Triclinic Zn2Hf2S5O from first principles

This crystal was built from ZnTiO3 (R3c) by replacing Ti by Hf, then replacing 83.3% of the O by S in an ordered pattern.

Structure relaxed by r2SCAN in our DFT code. Also run on that structure: the hybrid HSE06 (VASP). Relaxed separately: PBEsol (our DFT code).

Computing times, on virtual CPUs of a shared AMD EPYC server
Method | k-points | One run
r2SCAN (our DFT code) | 6×6×6 | 3.9 min on 1 CPU
PBEsol (our DFT code) | 6×6×6 | 2.9 min on 1 CPU
RS-DDH (our DFT code) | 4×4×4 | 2.5 min on 2 CPUs
HSE06 (VASP) | 4×4×4 | not given
One run is the wall time to compute the 10-atom cell from scratch, at fixed geometry with those k-points, plus any analysis of its bands, orbitals and charges, which differs between methods. One run of RS-DDH (our DFT code) leaves out the run for its permittivity.

The formation energy's elemental references include the S8 molecule. A static permittivity above about 25 can be sensitive to the pseudopotential for Hf. Programs then differ by 10 to 40%, and two that agree can share an error.

The crystal is triclinic (P1). Its primitive cell in extended XYZ format, in Å:
10
Lattice="-1.4491 -5.537 -3.0142 3.7247 -5.8403 0.0764 -1.6192 -5.7295 3.4644" pbc="T T T"
S 0.466 -6.372 2.277
S 2.003 -6.484 -0.865
S -1.273 -6.761 -0.622
S 1.911 -9.529 1.278
S -1.824 -9.5 1.422
O 0.294 -9.062 -2.452
Hf 0.255 -13.772 0.466
Hf 0.247 -4.73 0.209
Zn -1.194 -5.899 -2.777
Zn 0.524 -7.942 0.342

At 0 K, r2SCAN finds no imaginary vibration at the zone centre. Its r2SCAN energy of mixing from ZnHfO3 and ZnHfS3 in the R3c structure is +6 meV/atom.

Method | Band gap (eV) | Formation energy (eV/atom) | Volume per atom (Å³) | Mean static permittivity
r2SCAN | 1.90 | −1.581 | 19.36 | 25.4
HSE06 | 2.50 | n/a | n/a | n/a
PBEsol | 1.47 | −1.386 | 18.90 | 27.4

In r2SCAN the gap is indirect; the valence edge is mainly S p; the conduction edge is mainly Hf d. The hybrid HSE06 in our DFT code has no result, as its relaxation didn't settle in 14 steps.